Relaxed structures: Zr2MoSi6

In Zr2MoSi6, every Mo atom was replaced by Ti, Ta or W. Each began in the structure of Zr2MoSi6, and the atoms and the lattice relaxed within its symmetry.

Zr2MoSi6 (C222), relaxed in vdW-DF2 (VASP):
{"group": "C222", "cell": {"a": 4.993, "b": 8.793, "c": 6.836}, "sites": [["Mo", "2b", 0, 0.5, 0], ["Si", "4g", 0, 0.1645, 0], ["Si", "8l", 0.2342, 0.0765, 0.6783], ["Zr", "4k", 0.25, 0.25, 0.3361]]}

Zr2TiSi6 (C222), relaxed in PBEsol (our DFT code):
{"group": "C222", "cell": {"a": 4.854, "b": 8.5, "c": 6.763}, "sites": [["Si", "4g", 0, 0.1596, 0], ["Si", "8l", 0.2424, 0.0779, 0.6741], ["Ti", "2b", 0, 0.5, 0], ["Zr", "4k", 0.25, 0.25, 0.3348]]}

Zr2TiSi6 (C222), relaxed in vdW-DF2 (VASP):
{"group": "C222", "cell": {"a": 5.024, "b": 8.821, "c": 6.927}, "sites": [["Si", "4g", 0, 0.1579, 0], ["Si", "8l", 0.2411, 0.0775, 0.6754], ["Ti", "2b", 0, 0.5, 0], ["Zr", "4k", 0.25, 0.25, 0.335]]}

Zr2TaSi6 (C222), relaxed in PBEsol (our DFT code):
{"group": "C222", "cell": {"a": 4.868, "b": 8.489, "c": 6.761}, "sites": [["Si", "4g", 0, 0.1623, 0], ["Si", "8l", 0.2381, 0.0781, 0.6714], ["Ta", "2b", 0, 0.5, 0], ["Zr", "4k", 0.25, 0.25, 0.3333]]}

Zr2TaSi6 (C222), relaxed in vdW-DF2 (VASP):
{"group": "C222", "cell": {"a": 5.033, "b": 8.795, "c": 6.925}, "sites": [["Si", "4g", 0, 0.1632, 0], ["Si", "8l", 0.2357, 0.0774, 0.673], ["Ta", "2b", 0, 0.5, 0], ["Zr", "4k", 0.25, 0.25, 0.3337]]}

Zr2WSi6 (C222), relaxed in PBEsol (our DFT code):
{"group": "C222", "cell": {"a": 4.826, "b": 8.444, "c": 6.677}, "sites": [["Si", "4g", 0, 0.1638, 0], ["Si", "8l", 0.2372, 0.0776, 0.6752], ["W", "2b", 0, 0.5, 0], ["Zr", "4k", 0.25, 0.25, 0.3347]]}

Zr2WSi6 (C222), relaxed in vdW-DF2 (VASP):
{"group": "C222", "cell": {"a": 4.994, "b": 8.77, "c": 6.829}, "sites": [["Si", "4g", 0, 0.1648, 0], ["Si", "8l", 0.2338, 0.0772, 0.678], ["W", "2b", 0, 0.5, 0], ["Zr", "4k", 0.25, 0.25, 0.3352]]}
